BaPdTe (F-43m)

This crystal was built from CaPdTe (F-43m) by replacing Ca by Ba.

How was it computed?
r2SCAN: meta-GGA DFT (VASP), gave the structure
HSE06: hybrid DFT (VASP), at the r2SCAN geometry
PBEsol: plane-wave DFT (Quantum ESPRESSO), relaxed for itself

Computing times, on virtual CPUs of a shared Intel Xeon server
Method | k-points | One run
r2SCAN (VASP) | 10×10×10 | not given
r2SCAN (GPAW) | 10×10×10 | 2.9 min on 2 CPUs
PBEsol (Quantum ESPRESSO) | 10×10×10 | not given
LAK (VASP) | 10×10×10 | not given
r2SCAN-L (VASP) | 10×10×10 | not given
HSE06 (VASP) | 10×10×10 | not given
B1WC (VASP) | 4×4×4 | not given
RPA@r2SCAN (VASP) | n/a | not given
One run is the wall time to compute the 3-atom cell from scratch, at fixed geometry with those k-points, plus any analysis of its bands, orbitals and charges, which differs between methods. HSE06 (VASP) takes its exact exchange from every second k-point along each axis. Semilocal runs correct the energies, forces and stresses of B1WC (VASP) for a coarse k-mesh, and a single run's time leaves them out. The RPA's time for a cell covers about twenty starts of its program, on the primitive cell and several k-meshes, which count as one run.

A machine-learned potential finds that this structure, once disturbed, distorts and gains at least 89 meV per atom. Spin-orbit coupling is left out of the properties listed below, though the crystal holds Te.

What does the calculation predict?
Band gap (eV): r2SCAN gives 0.96, HSE06 gives 1.44, PBEsol gives 0.59
Formation energy (eV/atom): r2SCAN gives −1.149, PBEsol gives −0.978
Volume per atom (Å³): r2SCAN gives 30.36, PBEsol gives 29.07
Harmonic-mean electron mass (m_e): r2SCAN gives 0.128, PBEsol gives 0.086
Harmonic-mean hole mass (m_e): r2SCAN gives 0.26, PBEsol gives 0.18
Highest TO phonon at Γ (cm⁻¹): r2SCAN gives 118, PBEsol gives 125

In r2SCAN the gap is direct; the valence edge is mainly Pd d and Te p; the conduction edge is mainly Pd s and Te s. LAK in the program VASP disagrees on the volume per atom, giving 32.64 Å³.

What is known of its stability?
At 0 K, r2SCAN finds no imaginary vibration at the zone centre, though PBEsol finds it unstable against strain. The RPA's numerical error is about 5 meV per atom in a crystal with a clear gap and 15 in one without, or at times three times that, so it doesn't resolve smaller differences. In RPA@r2SCAN (VASP), at the r2SCAN geometry, this crystal's formation energy from the elements is −1.157 eV/atom.

Where are the atoms?
The crystal is cubic (F-43m). Its primitive cell in POSCAR format:
BaPdTe
1.0
0 3.5711 3.5711
3.5711 0 3.5711
3.5711 3.5711 0
Ba Pd Te
1 1 1
Direct
0 0 0
0.75 0.75 0.75
0.5 0.5 0.5